Tetragonal TaIr5Al4 from first principles

This crystal was modelled from WIr5Al4 (P4/mmm) by replacing W by Ta.

Method
The DFT code relaxed the cell in PBEsol, with the DFT code's soft PAW datasets, plane waves to 420 eV, Gaussian smearing of 0.1 eV. A copy was also relaxed with the hybrid HSE06.

Computing times, on virtual CPUs of a shared AMD EPYC server
Method | k-points | One run
PBEsol | 12×12×2 | 33 s on 1 CPU
r2SCAN | 12×12×2 | 57 s on 1 CPU
HSE06 | 11×11×2 | 50 s on 6 CPUs
HSE12+SOC | 11×11×2 | 2.4 min on 16 CPUs
One run is the wall time to compute the 10-atom cell from scratch, at fixed geometry with those k-points, plus any analysis of its bands, orbitals and charges, which differs between methods.

The resistivity is only the part that phonons cause in a perfect, ordered crystal, by the Boltzmann equation with harmonic phonons and no thermal expansion. In tests, half of 74 compounds measured 1.1 to 2 times r2SCAN's value, or 1.2 to 2.1 times PBEsol's, in part from their defects. A quarter measured more, carbides often several times as much, and a few about a third less than was computed. Spin-orbit coupling is left out, and can matter with Ir or Ta: in tests with Ta, W, Re, Ir and Pt, leaving it out put the resistivity 4 to 36% low. The mean over directions is the inverse of the mean conductivity, and is near a polycrystal's value. HSE06 tends to make a metal's bands too wide and its moments too large, so a GGA is often nearer to measurement.

Structure
data_TaIr5Al4
_symmetry_space_group_name_H-M 'P4/mmm'
_symmetry_Int_Tables_number 123
_cell_length_a 2.931
_cell_length_b 2.931
_cell_length_c 16.048
_cell_angle_alpha 90
_cell_angle_beta 90
_cell_angle_gamma 90
loop_
_atom_site_label
_atom_site_fract_x
_atom_site_fract_y
_atom_site_fract_z
Al1 0 0 0.2125
Al2 0 0 0.4044
Ta1 0 0 0
Ir1 0.5 0.5 0.5
Ir2 0.5 0.5 0.1179
Ir3 0.5 0.5 0.3109

Stability
At 0 K, PBEsol finds no imaginary vibration in a supercell of 500 atoms.

Properties
Method | Formation energy (eV/atom) | Volume per atom (Å³) | Resistivity from phonons at 300 K (mean over directions), in μΩ cm | Bulk modulus (GPa)
PBEsol | −0.891 | 13.79 | 4.80 | 260
HSE06 | −1.113 | 13.75 | n/a | n/a

It has no band gap in PBEsol, and the states at the Fermi level are mainly Ir d and Ta d. It has none in HSE06 or HSE12+SOC either.